TaNbMo2Ir4Si4 (Pm)

TaNbMo2Ir4Si4 was modelled from TaMoIr2Si2 (Pmc21; itself made from TaIrSi by substitution) by replacing 50% of the Ta by Nb in an ordered pattern.

PBEsol: plane-wave DFT (VASP), gave the structure
SevenNet-l3i5: machine-learned potential, relaxed for itself
r2SCAN: meta-GGA DFT (VASP), relaxed for itself

Computing times, on virtual CPUs of a shared server
Method | k-points | One run
PBEsol (VASP) | 9×5×5 | 3.6 min on 8 CPUs
r2SCAN (VASP) | 9×5×5 | 3.4 min on 16 CPUs
SevenNet-l3i5 | n/a | under 1 s on 1 CPU
One run is the wall time to compute the 12-atom cell from scratch, at fixed geometry with those k-points, plus any analysis of its bands, orbitals and charges, which differs between methods.

The density of states is a broadened average over interpolated bands, and can be 20% or more from the value at the Fermi level itself. The spins were started parallel, and another order may lie lower.

The crystal is monoclinic (Pm). Its primitive cell in POSCAR format:
TaNbMo2Ir4Si4
1.0
3.7978 0 0
0 7.1748 0.0034
0 0.0029 6.3055
Si Mo Nb Ta Ir
4 2 1 1 4
Direct
0.5 0.6184 0.7695
0.5 0.3808 0.2682
0 0.8704 0.2327
0 0.1306 0.7355
0 0.5804 0.4728
0 0.42 0.9735
0.5 0.082 0.0258
0.5 0.9185 0.5257
0.5 0.6892 0.147
0.5 0.3111 0.6459
0 0.1856 0.3533
0 0.813 0.8501

Property | PBEsol | SevenNet-l3i5 | r2SCAN
Formation energy (eV/atom) | −0.722 | −0.718 | n/a
Spin moment per atom (μB) | 0.07 | n/a | 0.14
Volume per atom (Å³) | 14.32 | 14.76 | n/a
Bulk modulus (GPa) | n/a | 225 | n/a
Density of states within 0.4 eV of E_F (states/eV per atom) | 0.53 | n/a | 0.38

It has no band gap in PBEsol, and the states at the Fermi level are mainly Mo d and Ir d.

At 0 K, SevenNet-l3i5 finds no imaginary vibration in a supercell of 48 atoms.